Relaxed structures: Si6GeSn5

In Si6GeSn5, one Sn atom in 15 (site 5 of 5) was replaced by Mg, Ga or Sb. All runs used one cell of 36 atoms, in which the atoms and the lattice relaxed.

Mg substituting for Sn (site 5 of 5) in Si6GeSn5 (P3m1), 1 in 15, spin-polarized, relaxed in PBE (GPAW):
{"group": "P31m", "cell": {"a": 7.258, "c": 21.111}, "sites": [["Ge", "1a", 0, 0, 0.3053], ["Ge", "2b", "1/3", "2/3", 0.3083], ["Mg", "1a", 0, 0, 0.9758], ["Si", "1a", 0, 0, 0.1903], ["Si", "1a", 0, 0, 0.5373], ["Si", "1a", 0, 0, 0.6502], ["Si", "2b", "1/3", "2/3", 0.1937], ["Si", "2b", "1/3", "2/3", 0.536], ["Si", "2b", "1/3", "2/3", 0.6488], ["Si", "3c", 0, 0.6647, 0.682], ["Si", "3c", 0, 0.6696, 0.0228], ["Si", "3c", 0, 0.6707, 0.7946], ["Sn", "1a", 0, 0, 0.8446], ["Sn", "2b", "1/3", "2/3", 0.8412], ["Sn", "2b", "1/3", "2/3", 0.9784], ["Sn", "3c", 0, 0.6623, 0.1463], ["Sn", "3c", 0, 0.6678, 0.4919], ["Sn", "3c", 0, 0.669, 0.3569]]}

Ga substituting for Sn (site 5 of 5) in Si6GeSn5 (P3m1), 1 in 15, relaxed in PBE (GPAW):
{"group": "P31m", "cell": {"a": 7.244, "c": 20.937}, "sites": [["Ga", "1a", 0, 0, 0.0209], ["Ge", "1a", 0, 0, 0.6934], ["Ge", "2b", "1/3", "2/3", 0.6944], ["Si", "1a", 0, 0, 0.3498], ["Si", "1a", 0, 0, 0.4635], ["Si", "1a", 0, 0, 0.8091], ["Si", "2b", "1/3", "2/3", 0.3492], ["Si", "2b", "1/3", "2/3", 0.463], ["Si", "2b", "1/3", "2/3", 0.8104], ["Si", "3c", 0, 0.318, 0.9814], ["Si", "3c", 0, 0.3282, 0.202], ["Si", "3c", 0, 0.3326, 0.3156], ["Sn", "1a", 0, 0, 0.1499], ["Sn", "2b", "1/3", "2/3", 0.0207], ["Sn", "2b", "1/3", "2/3", 0.1572], ["Sn", "3c", 0, 0.3322, 0.8559], ["Sn", "3c", 0, 0.3338, 0.5084], ["Sn", "3c", 0, 0.334, 0.6446]]}

Sb substituting for Sn (site 5 of 5) in Si6GeSn5 (P3m1), 1 in 15, relaxed in PBE (GPAW):
{"group": "P31m", "cell": {"a": 7.319, "c": 20.895}, "sites": [["Ge", "1a", 0, 0, 0.6909], ["Ge", "2b", "1/3", "2/3", 0.6918], ["Sb", "1a", 0, 0, 0.0225], ["Si", "1a", 0, 0, 0.3497], ["Si", "1a", 0, 0, 0.4642], ["Si", "1a", 0, 0, 0.8077], ["Si", "2b", "1/3", "2/3", 0.35], ["Si", "2b", "1/3", "2/3", 0.4642], ["Si", "2b", "1/3", "2/3", 0.8085], ["Si", "3c", 0, 0.334, 0.3184], ["Si", "3c", 0, 0.3354, 0.9769], ["Si", "3c", 0, 0.3365, 0.2039], ["Sn", "1a", 0, 0, 0.1641], ["Sn", "2b", "1/3", "2/3", 0.0229], ["Sn", "2b", "1/3", "2/3", 0.1598], ["Sn", "3c", 0, 0.3327, 0.8509], ["Sn", "3c", 0, 0.3335, 0.5076], ["Sn", "3c", 0, 0.3339, 0.6446]]}
